Relaxed structures: Ti4HfC4

In Ti4HfC4, every Hf atom was replaced by V, Cr or W. Each began in the structure of Ti4HfC4, and the atoms and the lattice relaxed within its symmetry.

Ti4VC4 (I4/m), relaxed in PBEsol:
{"group": "I4/m", "cell": {"a": 6.707, "c": 4.284}, "sites": [["C", "8h", 0.0966, 0.7069, 0], ["Ti", "8h", 0.1092, 0.6896, 0.5], ["V", "2a", 0, 0, 0]]}

Ti4VC4 (I4/m), relaxed in HSE06:
{"group": "I4/m", "cell": {"a": 6.695, "c": 4.341}, "sites": [["C", "8h", 0.0965, 0.7079, 0], ["Ti", "8h", 0.1103, 0.6887, 0.5], ["V", "2a", 0, 0, 0]]}

Ti4CrC4 (I4/m), spin-polarized, relaxed in PBEsol:
{"group": "I4/m", "cell": {"a": 6.653, "c": 4.293}, "sites": [["C", "8h", 0.0972, 0.7067, 0], ["Cr", "2a", 0, 0, 0], ["Ti", "8h", 0.1074, 0.6913, 0.5]]}

Ti4CrC4 (I4/m), spin-polarized, relaxed in HSE06:
{"group": "I4/m", "cell": {"a": 6.779, "c": 4.289}, "sites": [["C", "8h", 0.1018, 0.6992, 0], ["Cr", "2a", 0, 0, 0], ["Ti", "8h", 0.11, 0.6872, 0.5]]}

Ti4WC4 (I4/m), relaxed in PBEsol:
{"group": "I4/m", "cell": {"a": 6.744, "c": 4.315}, "sites": [["C", "8h", 0.0974, 0.7024, 0], ["Ti", "8h", 0.1078, 0.6905, 0.5], ["W", "2a", 0, 0, 0]]}

Ti4WC4 (I4/m), relaxed in HSE06:
{"group": "I4/m", "cell": {"a": 6.754, "c": 4.333}, "sites": [["C", "8h", 0.0969, 0.7026, 0], ["Ti", "8h", 0.1084, 0.6894, 0.5], ["W", "2a", 0, 0, 0]]}

Ti4VC4 (I4/m), held on the lattice of Ti4HfC4, relaxed in r2SCAN:
{"group": "I4/m", "cell": {"a": 7.026, "c": 4.303}, "sites": [["C", "8h", 0.0963, 0.711, 0], ["Ti", "8h", 0.117, 0.6822, 0.5], ["V", "2a", 0, 0, 0]]}

Ti4VC4 (I4/m), held on the lattice of Ti4HfC4, relaxed in PBEsol:
{"group": "I4/m", "cell": {"a": 6.969, "c": 4.272}, "sites": [["C", "8h", 0.0965, 0.71, 0], ["Ti", "8h", 0.115, 0.6837, 0.5], ["V", "2a", 0, 0, 0]]}

Ti4VC4 (I4/m), held on the lattice of Ti4HfC4, relaxed in HSE06:
{"group": "I4/m", "cell": {"a": 6.999, "c": 4.282}, "sites": [["C", "8h", 0.0964, 0.7127, 0], ["Ti", "8h", 0.1182, 0.6808, 0.5], ["V", "2a", 0, 0, 0]]}
